Relaxed structures: GaSbO4

Shear strain was applied to GaSbO4 between [010] and [001]. The strain is the decrease of the right angle between them, in hundredths of a radian. Only the atoms relaxed in the strained cells.

GaSbO4 (C2/m), +0.75% shear strain between [010] and [001], relaxed in r2SCAN (VASP):
{"group": "P-1", "cell": {"a": 3.869, "b": 6.5, "c": 6.509, "alpha": 106.28, "beta": 90.43, "gamma": 107.19}, "sites": [["Ga", "2i", 0.1954, 0.8931, 0.295], ["O", "2i", 0.0586, 0.6209, 0.3815], ["O", "2i", 0.1302, 0.7524, 0.007], ["O", "2i", 0.2598, 0.0186, 0.6531], ["O", "2i", 0.3611, 0.2248, 0.3024], ["Sb", "2i", 0.1081, 0.7128, 0.7129]]}

GaSbO4 (C2/m), +0.75% shear strain between [010] and [001], relaxed in PBEsol (VASP):
{"group": "P-1", "cell": {"a": 3.892, "b": 6.496, "c": 6.538, "alpha": 106.4, "beta": 107.19, "gamma": 90.43}, "sites": [["Ga", "2i", 0.3044, 0.7035, 0.6063], ["O", "2i", 0.1413, 0.7007, 0.2797], ["O", "2i", 0.2403, 0.3484, 0.4815], ["O", "2i", 0.3725, 0.9905, 0.755], ["O", "2i", 0.4413, 0.6182, 0.8788], ["Sb", "2i", 0.3915, 0.2857, 0.7866]]}

GaSbO4 (C2/m), +1.5% shear strain between [010] and [001], relaxed in r2SCAN (VASP):
{"group": "P-1", "cell": {"a": 3.869, "b": 6.496, "c": 6.509, "alpha": 106.16, "beta": 90.86, "gamma": 107.07}, "sites": [["Ga", "2i", 0.1944, 0.3931, 0.2949], ["O", "2i", 0.0568, 0.1209, 0.3815], ["O", "2i", 0.1341, 0.2524, 0.0071], ["O", "2i", 0.2602, 0.5186, 0.6531], ["O", "2i", 0.3599, 0.7248, 0.3023], ["Sb", "2i", 0.1097, 0.2128, 0.7129]]}

GaSbO4 (C2/m), +1.5% shear strain between [010] and [001], relaxed in PBEsol (VASP):
{"group": "P-1", "cell": {"a": 3.892, "b": 6.496, "c": 6.534, "alpha": 106.27, "beta": 107.07, "gamma": 90.86}, "sites": [["Ga", "2i", 0.3056, 0.7036, 0.6063], ["O", "2i", 0.1427, 0.7008, 0.2798], ["O", "2i", 0.2398, 0.3484, 0.4815], ["O", "2i", 0.3678, 0.9904, 0.755], ["O", "2i", 0.4432, 0.6182, 0.8789], ["Sb", "2i", 0.3898, 0.2857, 0.7866]]}

GaSbO4 (C2/m), +2.25% shear strain between [010] and [001], relaxed in r2SCAN (VASP):
{"group": "P-1", "cell": {"a": 3.869, "b": 6.492, "c": 6.509, "alpha": 106.04, "beta": 91.29, "gamma": 106.95}, "sites": [["Ga", "2i", 0.1933, 0.393, 0.2948], ["O", "2i", 0.055, 0.1209, 0.3814], ["O", "2i", 0.1382, 0.2523, 0.0071], ["O", "2i", 0.2606, 0.5186, 0.6531], ["O", "2i", 0.3586, 0.7248, 0.3023], ["Sb", "2i", 0.1114, 0.2128, 0.7129]]}

GaSbO4 (C2/m), +2.25% shear strain between [010] and [001], relaxed in PBEsol (VASP):
{"group": "P-1", "cell": {"a": 3.892, "b": 6.496, "c": 6.53, "alpha": 106.15, "beta": 106.95, "gamma": 91.29}, "sites": [["Ga", "2i", 0.3069, 0.7037, 0.6064], ["O", "2i", 0.1441, 0.7009, 0.2798], ["O", "2i", 0.2393, 0.3484, 0.4816], ["O", "2i", 0.3631, 0.9903, 0.755], ["O", "2i", 0.4449, 0.6182, 0.8789], ["Sb", "2i", 0.3881, 0.2857, 0.7866]]}
